Relaxed structures: Li2ZnGeSe4

In Li2ZnGeSe4, every Se atom was replaced by S or Te. Each began in the structure of Li2ZnGeSe4, and the atoms and the lattice relaxed within its symmetry.

Li2ZnGeSe4 (I-42m), relaxed in r2SCAN (our DFT code):
{"group": "I-42m", "cell": {"a": 5.561, "c": 11.905}, "sites": [["Ge", "2b", 0, 0, 0.5], ["Li", "4d", 0, 0.5, 0.25], ["Se", "8i", 0.2416, 0.2416, 0.6195], ["Zn", "2a", 0, 0, 0]]}

Li2ZnGeSe4 (I-42m), relaxed in PBEsol+U (Quantum ESPRESSO):
{"group": "I-42m", "cell": {"a": 5.537, "c": 11.823}, "sites": [["Ge", "2b", 0, 0, 0.5], ["Li", "4d", 0, 0.5, 0.25], ["Se", "8i", 0.2423, 0.2423, 0.621], ["Zn", "2a", 0, 0, 0]]}

Li2ZnGeSe4 (I-42m), relaxed in rev-vdW-DF2 (CP2K):
{"group": "I-42m", "cell": {"a": 5.614, "c": 11.877}, "sites": [["Ge", "2b", 0, 0, 0.5], ["Li", "4d", 0, 0.5, 0.25], ["Se", "8i", 0.2429, 0.2429, 0.6223], ["Zn", "2a", 0, 0, 0]]}

Li2ZnGeS4 (I-42m), relaxed in PBEsol+U (Quantum ESPRESSO):
{"group": "I-42m", "cell": {"a": 5.248, "c": 11.28}, "sites": [["Ge", "2b", 0, 0, 0.5], ["Li", "4d", 0, 0.5, 0.25], ["S", "8i", 0.24, 0.24, 0.619], ["Zn", "2a", 0, 0, 0]]}

Li2ZnGeS4 (I-42m), relaxed in r2SCAN+SOC (our DFT code):
{"group": "I-42m", "cell": {"a": 5.273, "c": 11.333}, "sites": [["Ge", "2b", 0, 0, 0.5], ["Li", "4d", 0, 0.5, 0.25], ["S", "8i", 0.2395, 0.2395, 0.6177], ["Zn", "2a", 0, 0, 0]]}

Li2ZnGeS4 (I-42m), relaxed in rev-vdW-DF2 (CP2K):
{"group": "I-42m", "cell": {"a": 5.303, "c": 11.298}, "sites": [["Ge", "2b", 0, 0, 0.5], ["Li", "4d", 0, 0.5, 0.25], ["S", "8i", 0.2406, 0.2406, 0.6202], ["Zn", "2a", 0, 0, 0]]}

Li2ZnGeTe4 (I-42m), relaxed in PBEsol+U (Quantum ESPRESSO):
{"group": "I-42m", "cell": {"a": 6.019, "c": 12.681}, "sites": [["Ge", "2b", 0, 0, 0.5], ["Li", "4d", 0, 0.5, 0.25], ["Te", "8i", 0.2457, 0.2457, 0.623], ["Zn", "2a", 0, 0, 0]]}

Li2ZnGeTe4 (I-42m), relaxed in r2SCAN+SOC (our DFT code):
{"group": "I-42m", "cell": {"a": 6.057, "c": 12.897}, "sites": [["Ge", "2b", 0, 0, 0.5], ["Li", "4d", 0, 0.5, 0.25], ["Te", "8i", 0.2453, 0.2453, 0.6206], ["Zn", "2a", 0, 0, 0]]}

Li2ZnGeTe4 (I-42m), relaxed in rev-vdW-DF2 (CP2K):
{"group": "I-42m", "cell": {"a": 6.112, "c": 12.775}, "sites": [["Ge", "2b", 0, 0, 0.5], ["Li", "4d", 0, 0.5, 0.25], ["Te", "8i", 0.2463, 0.2463, 0.6241], ["Zn", "2a", 0, 0, 0]]}

Li2ZnGeS4 (I-42m), held on the lattice of Li2ZnGeSe4, relaxed in r2SCAN (our DFT code):
{"group": "I-42m", "cell": {"a": 5.561, "c": 11.905}, "sites": [["Ge", "2b", 0, 0, 0.5], ["Li", "4d", 0, 0.5, 0.25], ["S", "8i", 0.2357, 0.2357, 0.611], ["Zn", "2a", 0, 0, 0]]}

Li2ZnGeS4 (I-42m), held on the lattice of Li2ZnGeSe4, relaxed in PBEsol (our DFT code):
{"group": "I-42m", "cell": {"a": 5.528, "c": 11.841}, "sites": [["Ge", "2b", 0, 0, 0.5], ["Li", "4d", 0, 0.5, 0.25], ["S", "8i", 0.2375, 0.2375, 0.6117], ["Zn", "2a", 0, 0, 0]]}

Li2ZnGeS4 (I-42m), held on the lattice of Li2ZnGeSe4, relaxed in PBEsol+U (Quantum ESPRESSO):
{"group": "I-42m", "cell": {"a": 5.537, "c": 11.821}, "sites": [["Ge", "2b", 0, 0, 0.5], ["Li", "4d", 0, 0.5, 0.25], ["S", "8i", 0.2364, 0.2364, 0.6122], ["Zn", "2a", 0, 0, 0]]}

Li2ZnGeS4 (I-42m), held on the lattice of Li2ZnGeSe4, relaxed in r2SCAN+SOC (our DFT code):
{"group": "I-42m", "cell": {"a": 5.561, "c": 11.906}, "sites": [["Ge", "2b", 0, 0, 0.5], ["Li", "4d", 0, 0.5, 0.25], ["S", "8i", 0.2356, 0.2356, 0.611], ["Zn", "2a", 0, 0, 0]]}

Li2ZnGeS4 (I-42m), held on the lattice of Li2ZnGeSe4, relaxed in rev-vdW-DF2 (CP2K):
{"group": "I-42m", "cell": {"a": 5.614, "c": 11.874}, "sites": [["Ge", "2b", 0, 0, 0.5], ["Li", "4d", 0, 0.5, 0.25], ["S", "8i", 0.2367, 0.2367, 0.6135], ["Zn", "2a", 0, 0, 0]]}
